Relaxed structures: CaTlSeBr

In CaTlSeBr, every Br atom was replaced by Cl or I. Each began in the structure of CaTlSeBr, and the atoms and the lattice relaxed within its symmetry.

CaTlSeBr (R3m), relaxed in rVV10 (Quantum ESPRESSO):
{"group": "R3m", "cell": {"a": 4.263, "c": 23.997}, "sites": [["Br", "3a", 0, 0, 0.7866], ["Ca", "3a", 0, 0, 0.1916], ["Se", "3a", 0, 0, 0.5899], ["Tl", "3a", 0, 0, 0.0047]]}

CaTlSeBr (R3m), relaxed in LDA (our DFT code):
{"group": "R3m", "cell": {"a": 4.129, "c": 23.354}, "sites": [["Br", "3a", 0, 0, 0.2131], ["Ca", "3a", 0, 0, 0.8088], ["Se", "3a", 0, 0, 0.409], ["Tl", "3a", 0, 0, 0.9962]]}

CaTlSeCl (R3m), relaxed in rVV10 (Quantum ESPRESSO):
{"group": "R3m", "cell": {"a": 4.2, "c": 23.367}, "sites": [["Ca", "3a", 0, 0, 0.8131], ["Cl", "3a", 0, 0, 0.2099], ["Se", "3a", 0, 0, 0.4104], ["Tl", "3a", 0, 0, 0.9939]]}

CaTlSeCl (R3m), relaxed in LDA (CP2K):
{"group": "R3m", "cell": {"a": 4.099, "c": 22.756}, "sites": [["Ca", "3a", 0, 0, 0.8133], ["Cl", "3a", 0, 0, 0.2102], ["Se", "3a", 0, 0, 0.4095], ["Tl", "3a", 0, 0, 0.9942]]}

CaTlSeI (R3m), relaxed in rVV10 (Quantum ESPRESSO):
{"group": "R3m", "cell": {"a": 4.364, "c": 24.816}, "sites": [["Ca", "3a", 0, 0, 0.8026], ["I", "3a", 0, 0, 0.2171], ["Se", "3a", 0, 0, 0.4098], ["Tl", "3a", 0, 0, 0.9977]]}

CaTlSeI (R3m), relaxed in LDA (our DFT code):
{"group": "R3m", "cell": {"a": 4.225, "c": 24.081}, "sites": [["Ca", "3a", 0, 0, 0.197], ["I", "3a", 0, 0, 0.7827], ["Se", "3a", 0, 0, 0.5914], ["Tl", "3a", 0, 0, 0.0017]]}

CaTlSeCl (R3m), held on the lattice of CaTlSeBr, relaxed in r2SCAN+rVV10 (our DFT code):
{"group": "R3m", "cell": {"a": 4.212, "c": 24.083}, "sites": [["Ca", "3a", 0, 0, 0.1882], ["Cl", "3a", 0, 0, 0.7947], ["Se", "3a", 0, 0, 0.5891], ["Tl", "3a", 0, 0, 0.0008]]}

CaTlSeCl (R3m), held on the lattice of CaTlSeBr, relaxed in rVV10 (Quantum ESPRESSO):
{"group": "R3m", "cell": {"a": 4.263, "c": 23.991}, "sites": [["Ca", "3a", 0, 0, 0.1877], ["Cl", "3a", 0, 0, 0.7932], ["Se", "3a", 0, 0, 0.5889], ["Tl", "3a", 0, 0, 0.003]]}

CaTlSeCl (R3m), held on the lattice of CaTlSeBr, relaxed in LDA (CP2K):
{"group": "R3m", "cell": {"a": 4.152, "c": 23.449}, "sites": [["Ca", "3a", 0, 0, 0.8124], ["Cl", "3a", 0, 0, 0.2068], ["Se", "3a", 0, 0, 0.4103], ["Tl", "3a", 0, 0, 0.9977]]}
